Computed properties of Ti3RuAl2 (P4/mmm)

This crystal was modelled from Ti3CuAl2 (P4/mmm; itself made from TiAl by substitution) by replacing Cu by Ru.

How was it computed?
Our DFT code relaxed the cell in PBEsol, with our DFT code's soft PAW datasets, plane waves to 420 eV, Gaussian smearing of 0.1 eV. A copy was also relaxed with the hybrid HSE06 (our DFT code).

Computing times, on virtual CPUs of a shared AMD EPYC server
Method | k-points | One run
PBEsol (our DFT code) | 12×12×3 | 29 s on 1 CPU
HSE06 (our DFT code) | 10×10×3 | 54 s on 2 CPUs
One run is the wall time to compute the 6-atom cell from scratch, at fixed geometry with those k-points, plus any analysis of its bands, orbitals and charges, which differs between methods.

The plasma energy is the unscreened one, from the bands' slopes on the Fermi surface, which was sampled on a fine grid of its own, and not on the k-mesh. It is not the plasmon's energy, which is shifted by transitions between bands. Among metals that have been measured, Drude fits to optical data mostly come within 10% of such values for simple and noble metals. They are up to about 40% lower for transition metals and their compounds, and lower still for strongly correlated ones. The mean over directions is a root mean square. The product ρλ of resistivity and mean free path follows from the Fermi surface alone, which was sampled on a fine grid of its own, and not on the k-mesh. It assumes one mean free path λ for all electrons, and gives neither ρ nor λ by itself. The smaller it is, the less resistivity a thin film's or wire's surfaces add. As a guide to real films it is rough: among metals that have been measured, fits to resistivity against thickness match it for some, and are larger for most, at times tenfold. The mean over directions is a harmonic one, and can be far from the value in any one direction: here the values in the basal plane and along c differ by a factor of up to 1.8. HSE06 tends to make a metal's bands too wide and its moments too large, so a GGA is often nearer to measurement.

What does the calculation predict?
Formation energy (eV/atom): PBEsol gives −0.438, HSE06 gives −0.498
Volume per atom (Å³): PBEsol gives 15.41, HSE06 gives 15.65
Drude plasma energy (mean over directions), in eV: PBEsol gives 3.54
Resistivity times mean free path, ρλ (mean over directions), in 10⁻¹⁶ Ω m²: PBEsol gives 10.4

It has no band gap in PBEsol, and the states at the Fermi level are mainly Ti d. It has none in HSE06 either. r2SCAN+SOC in our DFT code has no result, as it relaxes the crystal to another structure. The hybrid HSE12 in our DFT code has no result, as it relaxes the crystal to another structure.

What is known of its stability?
At 0 K, PBEsol finds an imaginary vibration in a supercell of 192 atoms, which may only come from too few k-points, though PBEsol in the program VASP finds no imaginary vibration at the zone centre.

Where are the atoms?
data_Ti3RuAl2
_symmetry_space_group_name_H-M 'P4/mmm'
_symmetry_Int_Tables_number 123
_cell_length_a 2.975
_cell_length_b 2.975
_cell_length_c 10.446
_cell_angle_alpha 90
_cell_angle_beta 90
_cell_angle_gamma 90
loop_
_atom_site_label
_atom_site_fract_x
_atom_site_fract_y
_atom_site_fract_z
Al1 0 0 0.3234
Ti1 0.5 0.5 0.1463
Ti2 0.5 0.5 0.5
Ru1 0 0 0